Relaxed structures: Sc18Ni6PtAu11

A second Pt atom was put on Au sites at different distances from the first, in Pt-doped Sc3NiAu2. All runs used one cell of 36 atoms, in which the atoms and the lattice relaxed.

Sc18Ni6PtAu11 (P31m), relaxed in r2SCAN:
{"group": "P31m", "cell": {"a": 8.085, "c": 11.553}, "sites": [["Au", "2b", "1/3", "2/3", 0.3213], ["Au", "3c", 0, 0.3331, 0.001], ["Au", "3c", 0, 0.3359, 0.4998], ["Au", "3c", 0, 0.6691, 0.6795], ["Ni", "1a", 0, 0, 0.8222], ["Ni", "2b", "1/3", "2/3", 0.8239], ["Ni", "3c", 0, 0.6678, 0.1743], ["Pt", "1a", 0, 0, 0.3216], ["Sc", "1a", 0, 0, 0.085], ["Sc", "1a", 0, 0, 0.587], ["Sc", "2b", "1/3", "2/3", 0.0817], ["Sc", "2b", "1/3", "2/3", 0.59], ["Sc", "3c", 0, 0.3289, 0.2441], ["Sc", "3c", 0, 0.334, 0.7574], ["Sc", "3c", 0, 0.6676, 0.9196], ["Sc", "3c", 0, 0.6717, 0.4078]]}

Sc18Ni6PtAu11 (P31m), relaxed in PBEsol:
{"group": "P31m", "cell": {"a": 8.024, "c": 11.449}, "sites": [["Au", "2b", "1/3", "2/3", 0.3242], ["Au", "3c", 0, 0.3343, 0.0013], ["Au", "3c", 0, 0.3374, 0.5003], ["Au", "3c", 0, 0.6694, 0.6771], ["Ni", "1a", 0, 0, 0.8216], ["Ni", "2b", "1/3", "2/3", 0.8263], ["Ni", "3c", 0, 0.6678, 0.1726], ["Pt", "1a", 0, 0, 0.3219], ["Sc", "1a", 0, 0, 0.0845], ["Sc", "1a", 0, 0, 0.5862], ["Sc", "2b", "1/3", "2/3", 0.0825], ["Sc", "2b", "1/3", "2/3", 0.5905], ["Sc", "3c", 0, 0.3291, 0.2442], ["Sc", "3c", 0, 0.3341, 0.7576], ["Sc", "3c", 0, 0.6681, 0.9191], ["Sc", "3c", 0, 0.6725, 0.4076]]}

Sc18Ni6PtAu11 (P31m), relaxed in r2SCAN+rVV10:
{"group": "P31m", "cell": {"a": 8.059, "c": 11.489}, "sites": [["Au", "2b", "1/3", "2/3", 0.3221], ["Au", "3c", 0, 0.3328, 0.0007], ["Au", "3c", 0, 0.3356, 0.4996], ["Au", "3c", 0, 0.669, 0.6786], ["Ni", "1a", 0, 0, 0.8239], ["Ni", "2b", "1/3", "2/3", 0.8249], ["Ni", "3c", 0, 0.6677, 0.1737], ["Pt", "1a", 0, 0, 0.3231], ["Sc", "1a", 0, 0, 0.0849], ["Sc", "1a", 0, 0, 0.5868], ["Sc", "2b", "1/3", "2/3", 0.0815], ["Sc", "2b", "1/3", "2/3", 0.5897], ["Sc", "3c", 0, 0.329, 0.2441], ["Sc", "3c", 0, 0.334, 0.7572], ["Sc", "3c", 0, 0.6674, 0.9197], ["Sc", "3c", 0, 0.6713, 0.4081]]}

Sc9Ni3PtAu5 (Cm), close pair, relaxed in r2SCAN:
{"group": "Cm", "cell": {"a": 8.042, "b": 13.929, "c": 11.603, "beta": 90.09}, "sites": [["Au", "2a", 0.0005, 0, 0.0221], ["Au", "2a", 0.3504, 0, 0.3206], ["Au", "4b", 0.0008, 0.3338, 0.9851], ["Au", "4b", 0.1635, 0.1629, 0.6818], ["Au", "4b", 0.3239, 0.3262, 0.3193], ["Au", "4b", 0.4995, 0.1673, 0.4833], ["Ni", "2a", 0.1788, 0.5, 0.1796], ["Ni", "2a", 0.3505, 0, 0.8255], ["Ni", "4b", 0.1578, 0.1596, 0.18], ["Ni", "4b", 0.327, 0.325, 0.8251], ["Pt", "2a", 0.0013, 0, 0.5277], ["Pt", "2a", 0.1733, 0.5, 0.6801], ["Sc", "2a", 0.1719, 0.5, 0.9154], ["Sc", "2a", 0.1823, 0.5, 0.4168], ["Sc", "2a", 0.337, 0, 0.0802], ["Sc", "2a", 0.3397, 0, 0.5886], ["Sc", "2a", 0.4952, 0.5, 0.7656], ["Sc", "2a", 0.4996, 0.5, 0.2566], ["Sc", "4b", 0.0029, 0.3355, 0.7477], ["Sc", "4b", 0.1588, 0.1588, 0.415], ["Sc", "4b", 0.1642, 0.1639, 0.9198], ["Sc", "4b", 0.3309, 0.3347, 0.589], ["Sc", "4b", 0.3315, 0.3325, 0.0796], ["Sc", "4b", 0.4989, 0.1671, 0.2349]]}

Sc9Ni3PtAu5 (Cm), close pair, relaxed in PBEsol:
{"group": "Cm", "cell": {"a": 7.988, "b": 13.839, "c": 11.481, "beta": 90.0}, "sites": [["Au", "2a", 0.0001, 0, 0.0195], ["Au", "2a", 0.1496, 0.5, 0.3218], ["Au", "4b", 0.0005, 0.3324, 0.4843], ["Au", "4b", 0.1765, 0.174, 0.3212], ["Au", "4b", 0.3358, 0.337, 0.6798], ["Au", "4b", 0.4997, 0.1664, 0.9861], ["Ni", "2a", 0.1501, 0.5, 0.8265], ["Ni", "2a", 0.3204, 0, 0.1789], ["Ni", "4b", 0.1735, 0.1752, 0.8267], ["Ni", "4b", 0.3408, 0.3402, 0.1787], ["Pt", "2a", 0.3266, 0, 0.6784], ["Pt", "2a", 0.4987, 0.5, 0.5266], ["Sc", "2a", 0.0006, 0, 0.2561], ["Sc", "2a", 0.0048, 0, 0.7653], ["Sc", "2a", 0.16, 0.5, 0.5886], ["Sc", "2a", 0.1636, 0.5, 0.0803], ["Sc", "2a", 0.3181, 0, 0.4168], ["Sc", "2a", 0.329, 0, 0.9153], ["Sc", "4b", 0.0011, 0.333, 0.2351], ["Sc", "4b", 0.1686, 0.1673, 0.08], ["Sc", "4b", 0.169, 0.1654, 0.5892], ["Sc", "4b", 0.3356, 0.3359, 0.9194], ["Sc", "4b", 0.3412, 0.3413, 0.4146], ["Sc", "4b", 0.497, 0.1645, 0.7479]]}

Sc9Ni3PtAu5 (Cm), close pair, relaxed in r2SCAN+rVV10:
{"group": "Cm", "cell": {"a": 8.013, "b": 13.878, "c": 11.548, "beta": 90.09}, "sites": [["Au", "2a", 0.0003, 0, 0.9768], ["Au", "2a", 0.1495, 0.5, 0.6796], ["Au", "4b", 0.1768, 0.1743, 0.68], ["Au", "4b", 0.3366, 0.3374, 0.3182], ["Au", "4b", 0.4994, 0.1663, 0.0156], ["Au", "4b", 0.4998, 0.1673, 0.5172], ["Ni", "2a", 0.1489, 0.5, 0.1746], ["Ni", "2a", 0.3205, 0, 0.821], ["Ni", "4b", 0.1731, 0.1756, 0.1745], ["Ni", "4b", 0.3417, 0.3406, 0.82], ["Pt", "2a", 0.3266, 0, 0.3206], ["Pt", "2a", 0.4984, 0.5, 0.4718], ["Sc", "2a", 0.0007, 0, 0.7422], ["Sc", "2a", 0.0048, 0, 0.2334], ["Sc", "2a", 0.1601, 0.5, 0.412], ["Sc", "2a", 0.1629, 0.5, 0.9202], ["Sc", "2a", 0.3175, 0, 0.5829], ["Sc", "2a", 0.3278, 0, 0.0843], ["Sc", "4b", 0.0012, 0.333, 0.7657], ["Sc", "4b", 0.1689, 0.1678, 0.9204], ["Sc", "4b", 0.1689, 0.1657, 0.4113], ["Sc", "4b", 0.3362, 0.3365, 0.0798], ["Sc", "4b", 0.3413, 0.3414, 0.5846], ["Sc", "4b", 0.497, 0.1646, 0.2529]]}

Sc9Ni3PtAu5 (Cm), far pair, relaxed in r2SCAN:
{"group": "Cm", "cell": {"a": 8.072, "b": 13.992, "c": 11.508, "beta": 90.01}, "sites": [["Au", "2a", 0.1639, 0.5, 0.4948], ["Au", "2a", 0.3346, 0, 0.3194], ["Au", "4b", 0.167, 0.1669, 0.0021], ["Au", "4b", 0.1678, 0.1684, 0.5042], ["Au", "4b", 0.3324, 0.3368, 0.3203], ["Au", "4b", 0.499, 0.1674, 0.6782], ["Ni", "2a", 0.0004, 0, 0.1763], ["Ni", "2a", 0.3383, 0, 0.8258], ["Ni", "4b", 0.0004, 0.3345, 0.1731], ["Ni", "4b", 0.331, 0.3372, 0.827], ["Pt", "2a", 0.0015, 0, 0.6785], ["Pt", "2a", 0.1667, 0.5, 0.9962], ["Sc", "2a", 0.0022, 0, 0.4129], ["Sc", "2a", 0.1659, 0.5, 0.2366], ["Sc", "2a", 0.1702, 0.5, 0.7574], ["Sc", "2a", 0.3301, 0, 0.5921], ["Sc", "2a", 0.3367, 0, 0.0781], ["Sc", "2a", 0.4962, 0.5, 0.917], ["Sc", "4b", 0.0024, 0.3355, 0.9199], ["Sc", "4b", 0.1643, 0.1644, 0.7584], ["Sc", "4b", 0.1669, 0.1672, 0.2437], ["Sc", "4b", 0.3318, 0.3363, 0.0784], ["Sc", "4b", 0.3347, 0.3371, 0.5925], ["Sc", "4b", 0.4988, 0.1675, 0.4097]]}

Sc9Ni3PtAu5 (Cm), far pair, relaxed in PBEsol:
{"group": "Cm", "cell": {"a": 8.015, "b": 13.887, "c": 11.407, "beta": 90.01}, "sites": [["Au", "2a", 0.1677, 0.5, 0.321], ["Au", "2a", 0.3375, 0, 0.4974], ["Au", "4b", 0.0005, 0.3335, 0.6748], ["Au", "4b", 0.1664, 0.1637, 0.3236], ["Au", "4b", 0.3312, 0.3299, 0.5014], ["Au", "4b", 0.3322, 0.332, 0.0002], ["Ni", "2a", 0.1657, 0.5, 0.8265], ["Ni", "2a", 0.4999, 0.5, 0.1787], ["Ni", "4b", 0.1679, 0.1632, 0.83], ["Ni", "4b", 0.4996, 0.1648, 0.1701], ["Pt", "2a", 0.3339, 0, 0.9977], ["Pt", "2a", 0.4995, 0.5, 0.6794], ["Sc", "2a", 0.0034, 0, 0.9181], ["Sc", "2a", 0.1638, 0.5, 0.0782], ["Sc", "2a", 0.1724, 0.5, 0.5918], ["Sc", "2a", 0.33, 0, 0.7586], ["Sc", "2a", 0.3341, 0, 0.2378], ["Sc", "2a", 0.4983, 0.5, 0.4142], ["Sc", "4b", 0.0009, 0.3334, 0.4088], ["Sc", "4b", 0.164, 0.1627, 0.5931], ["Sc", "4b", 0.1678, 0.1634, 0.0794], ["Sc", "4b", 0.3331, 0.3326, 0.2425], ["Sc", "4b", 0.3356, 0.3353, 0.7573], ["Sc", "4b", 0.4976, 0.1644, 0.9189]]}

Sc9Ni3PtAu5 (Cm), far pair, relaxed in r2SCAN+rVV10:
{"group": "Cm", "cell": {"a": 8.026, "b": 13.905, "c": 11.508, "beta": 90.13}, "sites": [["Au", "2a", 0.1686, 0.5, 0.5224], ["Au", "2a", 0.4912, 0.5, 0.683], ["Au", "4b", 0.0051, 0.3397, 0.6815], ["Au", "4b", 0.1658, 0.168, 0.4843], ["Au", "4b", 0.1675, 0.167, 0.9888], ["Au", "4b", 0.3382, 0.3277, 0.3216], ["Ni", "2a", 0.3257, 0, 0.8255], ["Ni", "2a", 0.4857, 0.5, 0.1771], ["Ni", "4b", 0.0029, 0.3392, 0.1764], ["Ni", "4b", 0.3384, 0.3293, 0.8261], ["Pt", "2a", 0.1663, 0.5, 0.0139], ["Pt", "2a", 0.3246, 0, 0.3221], ["Sc", "2a", 0.1631, 0.5, 0.2488], ["Sc", "2a", 0.1679, 0.5, 0.7721], ["Sc", "2a", 0.3256, 0, 0.5864], ["Sc", "2a", 0.3366, 0, 0.0829], ["Sc", "2a", 0.4953, 0.5, 0.4093], ["Sc", "2a", 0.4959, 0.5, 0.9236], ["Sc", "4b", 0.0019, 0.3403, 0.4094], ["Sc", "4b", 0.0026, 0.3365, 0.9227], ["Sc", "4b", 0.167, 0.167, 0.751], ["Sc", "4b", 0.1683, 0.1639, 0.236], ["Sc", "4b", 0.3317, 0.3348, 0.0801], ["Sc", "4b", 0.3373, 0.3298, 0.5887]]}

Sc3NiAu2 (P31m), relaxed in r2SCAN:
{"group": "P31m", "cell": {"a": 8.107, "c": 11.551}, "sites": [["Au", "1a", 0, 0, 0.6794], ["Au", "2b", "1/3", "2/3", 0.6789], ["Au", "3c", 0, 0.3333, 0.3209], ["Au", "3c", 0, 0.6664, 0.4999], ["Au", "3c", 0, 0.6664, 0.9999], ["Ni", "1a", 0, 0, 0.1761], ["Ni", "2b", "1/3", "2/3", 0.1754], ["Ni", "3c", 0, 0.3332, 0.8247], ["Sc", "1a", 0, 0, 0.4097], ["Sc", "1a", 0, 0, 0.9196], ["Sc", "2b", "1/3", "2/3", 0.4095], ["Sc", "2b", "1/3", "2/3", 0.9193], ["Sc", "3c", 0, 0.3331, 0.5904], ["Sc", "3c", 0, 0.3332, 0.0806], ["Sc", "3c", 0, 0.6666, 0.7572], ["Sc", "3c", 0, 0.6667, 0.2427]]}

Sc3NiAu2 (P31m), relaxed in r2SCAN+rVV10:
{"group": "P31m", "cell": {"a": 8.079, "c": 11.49}, "sites": [["Au", "1a", 0, 0, 0.6783], ["Au", "2b", "1/3", "2/3", 0.678], ["Au", "3c", 0, 0.3333, 0.3218], ["Au", "3c", 0, 0.6665, 0.5], ["Au", "3c", 0, 0.6666, 0.9999], ["Ni", "1a", 0, 0, 0.1749], ["Ni", "2b", "1/3", "2/3", 0.1746], ["Ni", "3c", 0, 0.3332, 0.8255], ["Sc", "1a", 0, 0, 0.4098], ["Sc", "1a", 0, 0, 0.9196], ["Sc", "2b", "1/3", "2/3", 0.4097], ["Sc", "2b", "1/3", "2/3", 0.9194], ["Sc", "3c", 0, 0.3332, 0.5902], ["Sc", "3c", 0, 0.3333, 0.0805], ["Sc", "3c", 0, 0.6666, 0.7572], ["Sc", "3c", 0, 0.6667, 0.2428]]}
